WVGeSi3 (Cm)

This crystal was derived from WMoGeSi3 (Cm; itself made from WSi2 by substitution) by replacing Mo by V.

The geometry is from r2SCAN (VASP, 500 eV cutoff) under symmetry constraints. Values from PBEsol (GPAW) and the machine-learned potential PET-MAD-S 1.6 follow a separate relaxation.

Computing times, on virtual CPUs of a shared Intel Xeon server
Method | k-points | One run
r2SCAN (VASP) | 13×13×6 | not given
r2SCAN (GPAW) | 13×13×6 | 5.5 min on 8 CPUs
PBEsol (GPAW) | 13×13×6 | 2.9 min on 6 CPUs
PET-MAD-S 1.6 | n/a | under 1 s on 1 CPU
One run is the wall time to compute the 6-atom cell from scratch, at fixed geometry with those k-points, plus any analysis of its bands, orbitals and charges, which differs between methods.

The density of states is a broadened average over interpolated bands, and can be 20% or more from the value at the Fermi level itself.

Monoclinic, Cm (No. 8), with a = 8.481 Å, b = 3.212 Å, c = 6.393 Å, β = 112.0°
Si 2a (0.664, 0, 0.833), 2a (0.663, 0, 0.331), 2a (0.337, 0, 0.175)
Ge 2a (0.333, 0, 0.659)
V 2a (0.001, 0, 0.498)
W 2a (0.002, 0, 0.005)

At 0 K, PET-MAD-S 1.6 finds no imaginary vibration in a supercell of 48 atoms.

Method | Formation energy (eV/atom) | Volume per atom (Å³) | Bulk modulus (GPa) | Density of states at E_F (states/eV per atom)
r2SCAN | −0.246 | 13.46 | n/a | 0.31
PBEsol | −0.387 | 13.44 | n/a | 0.34
PET-MAD-S 1.6 | −0.245 | 13.34 | 181 | n/a

It has no band gap in r2SCAN, and the states at the Fermi level are mainly V d and W d. Local-orbital optB88-vdW in the program CP2K disagrees on the formation energy, giving −0.066 eV/atom.